Relaxed structures: MgPt2In

Biaxial strain was applied to MgPt2In in the (001) plane. Positive strain is tensile. The atoms and the rest of the lattice relaxed, so that the only stress is the imposed one.

MgPt2In (I4/mmm), relaxed in LDA (VASP):
{"group": "I4/mmm", "cell": {"a": 4.122, "c": 7.5}, "sites": [["In", "2b", 0, 0, 0.5], ["Mg", "2a", 0, 0, 0], ["Pt", "4d", 0, 0.5, 0.25]]}

MgPt2In (I4/mmm), relaxed in r2SCAN-L (VASP):
{"group": "I4/mmm", "cell": {"a": 4.216, "c": 7.561}, "sites": [["In", "2b", 0, 0, 0.5], ["Mg", "2a", 0, 0, 0], ["Pt", "4d", 0, 0.5, 0.25]]}

MgPt2In (I4/mmm), relaxed in optB88-vdW (SIESTA):
{"group": "I4/mmm", "cell": {"a": 4.251, "c": 7.541}, "sites": [["In", "2b", 0, 0, 0.5], ["Mg", "2a", 0, 0, 0], ["Pt", "4d", 0, 0.5, 0.25]]}

MgPt2In (I4/mmm), -3% biaxial strain in the (001) plane, relaxed in r2SCAN (our DFT code):
{"group": "I4/mmm", "cell": {"a": 4.057, "c": 7.765}, "sites": [["In", "2b", 0, 0, 0.5], ["Mg", "2a", 0, 0, 0], ["Pt", "4d", 0, 0.5, 0.25]]}

MgPt2In (I4/mmm), -3% biaxial strain in the (001) plane, relaxed in PBEsol (our DFT code):
{"group": "I4/mmm", "cell": {"a": 4.029, "c": 7.778}, "sites": [["In", "2b", 0, 0, 0.5], ["Mg", "2a", 0, 0, 0], ["Pt", "4d", 0, 0.5, 0.25]]}

MgPt2In (I4/mmm), -3% biaxial strain in the (001) plane, relaxed in LDA (VASP):
{"group": "I4/mmm", "cell": {"a": 3.999, "c": 7.735}, "sites": [["In", "2b", 0, 0, 0.5], ["Mg", "2a", 0, 0, 0], ["Pt", "4d", 0, 0.5, 0.25]]}

MgPt2In (I4/mmm), -3% biaxial strain in the (001) plane, relaxed in r2SCAN-L (VASP):
{"group": "I4/mmm", "cell": {"a": 4.089, "c": 7.796}, "sites": [["In", "2b", 0, 0, 0.5], ["Mg", "2a", 0, 0, 0], ["Pt", "4d", 0, 0.5, 0.25]]}

MgPt2In (I4/mmm), -3% biaxial strain in the (001) plane, relaxed in HSE06 (our DFT code):
{"group": "I4/mmm", "cell": {"a": 4.062, "c": 7.745}, "sites": [["In", "2b", 0, 0, 0.5], ["Mg", "2a", 0, 0, 0], ["Pt", "4d", 0, 0.5, 0.25]]}

MgPt2In (I4/mmm), -3% biaxial strain in the (001) plane, relaxed in optB88-vdW (SIESTA):
{"group": "I4/mmm", "cell": {"a": 4.124, "c": 7.795}, "sites": [["In", "2b", 0, 0, 0.5], ["Mg", "2a", 0, 0, 0], ["Pt", "4d", 0, 0.5, 0.25]]}

MgPt2In (I4/mmm), -1.5% biaxial strain in the (001) plane, relaxed in r2SCAN (our DFT code):
{"group": "I4/mmm", "cell": {"a": 4.12, "c": 7.653}, "sites": [["In", "2b", 0, 0, 0.5], ["Mg", "2a", 0, 0, 0], ["Pt", "4d", 0, 0.5, 0.25]]}

MgPt2In (I4/mmm), -1.5% biaxial strain in the (001) plane, relaxed in PBEsol (our DFT code):
{"group": "I4/mmm", "cell": {"a": 4.091, "c": 7.663}, "sites": [["In", "2b", 0, 0, 0.5], ["Mg", "2a", 0, 0, 0], ["Pt", "4d", 0, 0.5, 0.25]]}

MgPt2In (I4/mmm), -1.5% biaxial strain in the (001) plane, relaxed in LDA (VASP):
{"group": "I4/mmm", "cell": {"a": 4.06, "c": 7.617}, "sites": [["In", "2b", 0, 0, 0.5], ["Mg", "2a", 0, 0, 0], ["Pt", "4d", 0, 0.5, 0.25]]}

MgPt2In (I4/mmm), -1.5% biaxial strain in the (001) plane, relaxed in r2SCAN-L (VASP):
{"group": "I4/mmm", "cell": {"a": 4.153, "c": 7.681}, "sites": [["In", "2b", 0, 0, 0.5], ["Mg", "2a", 0, 0, 0], ["Pt", "4d", 0, 0.5, 0.25]]}

MgPt2In (I4/mmm), -1.5% biaxial strain in the (001) plane, relaxed in HSE06 (our DFT code):
{"group": "I4/mmm", "cell": {"a": 4.125, "c": 7.637}, "sites": [["In", "2b", 0, 0, 0.5], ["Mg", "2a", 0, 0, 0], ["Pt", "4d", 0, 0.5, 0.25]]}

MgPt2In (I4/mmm), -1.5% biaxial strain in the (001) plane, relaxed in optB88-vdW (SIESTA):
{"group": "I4/mmm", "cell": {"a": 4.187, "c": 7.671}, "sites": [["In", "2b", 0, 0, 0.5], ["Mg", "2a", 0, 0, 0], ["Pt", "4d", 0, 0.5, 0.25]]}

MgPt2In (I4/mmm), +1.5% biaxial strain in the (001) plane, relaxed in r2SCAN (our DFT code):
{"group": "I4/mmm", "cell": {"a": 4.246, "c": 7.406}, "sites": [["In", "2b", 0, 0, 0.5], ["Mg", "2a", 0, 0, 0], ["Pt", "4d", 0, 0.5, 0.25]]}

MgPt2In (I4/mmm), +1.5% biaxial strain in the (001) plane, relaxed in PBEsol (our DFT code):
{"group": "I4/mmm", "cell": {"a": 4.216, "c": 7.42}, "sites": [["In", "2b", 0, 0, 0.5], ["Mg", "2a", 0, 0, 0], ["Pt", "4d", 0, 0.5, 0.25]]}

MgPt2In (I4/mmm), +1.5% biaxial strain in the (001) plane, relaxed in LDA (VASP):
{"group": "I4/mmm", "cell": {"a": 4.184, "c": 7.374}, "sites": [["In", "2b", 0, 0, 0.5], ["Mg", "2a", 0, 0, 0], ["Pt", "4d", 0, 0.5, 0.25]]}

MgPt2In (I4/mmm), +1.5% biaxial strain in the (001) plane, relaxed in r2SCAN-L (VASP):
{"group": "I4/mmm", "cell": {"a": 4.279, "c": 7.409}, "sites": [["In", "2b", 0, 0, 0.5], ["Mg", "2a", 0, 0, 0], ["Pt", "4d", 0, 0.5, 0.25]]}

MgPt2In (I4/mmm), +1.5% biaxial strain in the (001) plane, relaxed in HSE06 (our DFT code):
{"group": "I4/mmm", "cell": {"a": 4.25, "c": 7.381}, "sites": [["In", "2b", 0, 0, 0.5], ["Mg", "2a", 0, 0, 0], ["Pt", "4d", 0, 0.5, 0.25]]}

MgPt2In (I4/mmm), +1.5% biaxial strain in the (001) plane, relaxed in optB88-vdW (SIESTA):
{"group": "I4/mmm", "cell": {"a": 4.315, "c": 7.349}, "sites": [["In", "2b", 0, 0, 0.5], ["Mg", "2a", 0, 0, 0], ["Pt", "4d", 0, 0.5, 0.25]]}

MgPt2In (I4/mmm), +3% biaxial strain in the (001) plane, relaxed in r2SCAN (our DFT code):
{"group": "I4/mmm", "cell": {"a": 4.308, "c": 7.222}, "sites": [["In", "2b", 0, 0, 0.5], ["Mg", "2a", 0, 0, 0], ["Pt", "4d", 0, 0.5, 0.25]]}

MgPt2In (I4/mmm), +3% biaxial strain in the (001) plane, relaxed in PBEsol (our DFT code):
{"group": "I4/mmm", "cell": {"a": 4.278, "c": 7.235}, "sites": [["In", "2b", 0, 0, 0.5], ["Mg", "2a", 0, 0, 0], ["Pt", "4d", 0, 0.5, 0.25]]}

MgPt2In (I4/mmm), +3% biaxial strain in the (001) plane, relaxed in LDA (VASP):
{"group": "I4/mmm", "cell": {"a": 4.246, "c": 7.191}, "sites": [["In", "2b", 0, 0, 0.5], ["Mg", "2a", 0, 0, 0], ["Pt", "4d", 0, 0.5, 0.25]]}

MgPt2In (I4/mmm), +3% biaxial strain in the (001) plane, relaxed in r2SCAN-L (VASP):
{"group": "I4/mmm", "cell": {"a": 4.342, "c": 7.226}, "sites": [["In", "2b", 0, 0, 0.5], ["Mg", "2a", 0, 0, 0], ["Pt", "4d", 0, 0.5, 0.25]]}

MgPt2In (I4/mmm), +3% biaxial strain in the (001) plane, relaxed in HSE06 (our DFT code):
{"group": "I4/mmm", "cell": {"a": 4.313, "c": 7.243}, "sites": [["In", "2b", 0, 0, 0.5], ["Mg", "2a", 0, 0, 0], ["Pt", "4d", 0, 0.5, 0.25]]}

MgPt2In (I4/mmm), +3% biaxial strain in the (001) plane, relaxed in optB88-vdW (SIESTA):
{"group": "I4/mmm", "cell": {"a": 4.379, "c": 7.179}, "sites": [["In", "2b", 0, 0, 0.5], ["Mg", "2a", 0, 0, 0], ["Pt", "4d", 0, 0.5, 0.25]]}

MgPt2In (I4/mmm), +3% biaxial strain in the (001) plane, other dimensions held, relaxed in r2SCAN (our DFT code):
{"group": "I4/mmm", "cell": {"a": 4.308, "c": 7.537}, "sites": [["In", "2b", 0, 0, 0.5], ["Mg", "2a", 0, 0, 0], ["Pt", "4d", 0, 0.5, 0.25]]}

MgPt2In (I4/mmm), +3% biaxial strain in the (001) plane, other dimensions held, relaxed in PBEsol (our DFT code):
{"group": "I4/mmm", "cell": {"a": 4.278, "c": 7.547}, "sites": [["In", "2b", 0, 0, 0.5], ["Mg", "2a", 0, 0, 0], ["Pt", "4d", 0, 0.5, 0.25]]}

MgPt2In (I4/mmm), +3% biaxial strain in the (001) plane, other dimensions held, relaxed in LDA (VASP):
{"group": "I4/mmm", "cell": {"a": 4.246, "c": 7.5}, "sites": [["In", "2b", 0, 0, 0.5], ["Mg", "2a", 0, 0, 0], ["Pt", "4d", 0, 0.5, 0.25]]}

MgPt2In (I4/mmm), +3% biaxial strain in the (001) plane, other dimensions held, relaxed in r2SCAN-L (VASP):
{"group": "I4/mmm", "cell": {"a": 4.342, "c": 7.561}, "sites": [["In", "2b", 0, 0, 0.5], ["Mg", "2a", 0, 0, 0], ["Pt", "4d", 0, 0.5, 0.25]]}

MgPt2In (I4/mmm), +3% biaxial strain in the (001) plane, other dimensions held, relaxed in HSE06 (our DFT code):
{"group": "I4/mmm", "cell": {"a": 4.313, "c": 7.509}, "sites": [["In", "2b", 0, 0, 0.5], ["Mg", "2a", 0, 0, 0], ["Pt", "4d", 0, 0.5, 0.25]]}

MgPt2In (I4/mmm), +3% biaxial strain in the (001) plane, other dimensions held, relaxed in optB88-vdW (SIESTA):
{"group": "I4/mmm", "cell": {"a": 4.379, "c": 7.541}, "sites": [["In", "2b", 0, 0, 0.5], ["Mg", "2a", 0, 0, 0], ["Pt", "4d", 0, 0.5, 0.25]]}
